FeCu3Ni3 (R3m)

This crystal was modelled from FePt3Ni3 (R3m; itself made from Ni by substitution) by replacing Pt by Cu.

PBEsol: plane-wave DFT (VASP), gave the structure
PET-OMat-S: machine-learned potential, relaxed for itself
r2SCAN: meta-GGA DFT (VASP), at the PBEsol geometry

Computing times, on virtual CPUs of a shared Intel Xeon server
Method | k-points | One run
PBEsol (VASP) | 15×15×15 | 5.9 min on 16 CPUs
r2SCAN (VASP) | 15×15×15 | 17 min on 16 CPUs
PET-OMat-S | n/a | under 1 s on 1 CPU
One run is the wall time to compute the 7-atom cell from scratch, at fixed geometry with those k-points, plus any analysis of its bands, orbitals and charges, which differs between methods.

The density of states is a broadened average over interpolated bands, and can be 20% or more from the value at the Fermi level itself. The spins were started parallel, and another order may lie lower.

The crystal is trigonal, R3m (No. 160, hexagonal axes), with a = 2.482 Å, c = 42.839 Å. Its sites are Fe 3a (0, 0, 0.5707); Ni 3a (0, 0, 0.0009), 3a (0, 0, 0.8577), 3a (0, 0, 0.7135); Cu 3a (0, 0, 0.2865), 3a (0, 0, 0.1429), 3a (0, 0, 0.4278).

Property | PBEsol | PET-OMat-S | r2SCAN
Formation energy (eV/atom) | 0.029 | 0.029 | n/a
Spin moment per atom (μB) | 0.57 | n/a | 0.65
Volume per atom (Å³) | 10.88 | 11.28 | n/a
Bulk modulus (GPa) | n/a | 164 | n/a
Density of states at E_F (states/eV per atom) | 0.93 | n/a | 0.82

It has no band gap in PBEsol, and the states at the Fermi level are mainly Ni d.

At 0 K, PET-OMat-S finds no imaginary vibration at the zone centre. In PBEsol it is unstable against its elements.